Computed properties of Sc4IrCoPt2 (R-3m)

Sc4IrCoPt2 was derived from Sc4IrCoNi2 (R-3m) by replacing Ni by Pt.

Quantum ESPRESSO relaxed the cell in PBEsol, with GBRV 1.5 ultrasoft PBEsol pseudopotentials, cutoffs of 45 Ry for the orbitals and 360 Ry for the density, and Gaussian smearing of 0.1 eV. A copy was also relaxed with the machine-learned potential MACE-MPA-0.

Computing times, on virtual CPUs of a shared Intel Xeon server
Method | k-points | One run
PBEsol (Quantum ESPRESSO) | 9×9×9 | 4.1 min on 16 CPUs
MACE-MPA-0 | n/a | under 1 s on 1 CPU
PBEsol+DMFT (w2dynamics) | 10×10×10 | not given
One run is the wall time to compute the 8-atom cell from scratch, at fixed geometry with those k-points, plus any analysis of its bands, orbitals and charges, which differs between methods. DMFT's k-points and times are for primitive cells, which can have fewer atoms, and one run covers its bands and all the iterations of its loop.

The density of states is a broadened average over interpolated bands, and can be 20% or more from the value at the Fermi level itself. The spins were started parallel, and another order may lie lower.

The crystal is trigonal (R-3m). Its primitive cell in extended XYZ format, in Å:
8
Lattice="2.2632 3.9199 0 -2.2632 3.9199 0 0 -2.6133 7.3918" pbc="T T T"
Sc 0 0 2.745
Sc 0 5.227 4.647
Sc 0 2.613 0.9
Sc 0 2.613 6.491
Co 0 0 0
Pt 0 0 5.557
Pt 0 5.227 1.835
Ir 0 2.613 3.696

At 0 K, MACE-MPA-0 finds no imaginary vibration in a supercell of 64 atoms.

Property | PBEsol | MACE-MPA-0
Formation energy (eV/atom) | −0.928 | −0.955
Spin moment per atom (μB) | 0.09 | n/a
Volume per atom (Å³) | 16.39 | 16.91
Bulk modulus (GPa) | n/a | 140
Density of states at E_F (states/eV per atom) | 0.60 | n/a

It has no band gap in PBEsol. Dynamical mean-field theory (PBEsol+DMFT in w2dynamics; U = 7.3 eV and J = 0.88 eV on Co d) describes the paramagnet at 600 K. Such results depend on U and J. The paramagnet is a metal whose quasiparticles are damped, so its mass enhancement is rough. It has a mass enhancement of 1.7 and unscreened d moments of up to 0.8 μB.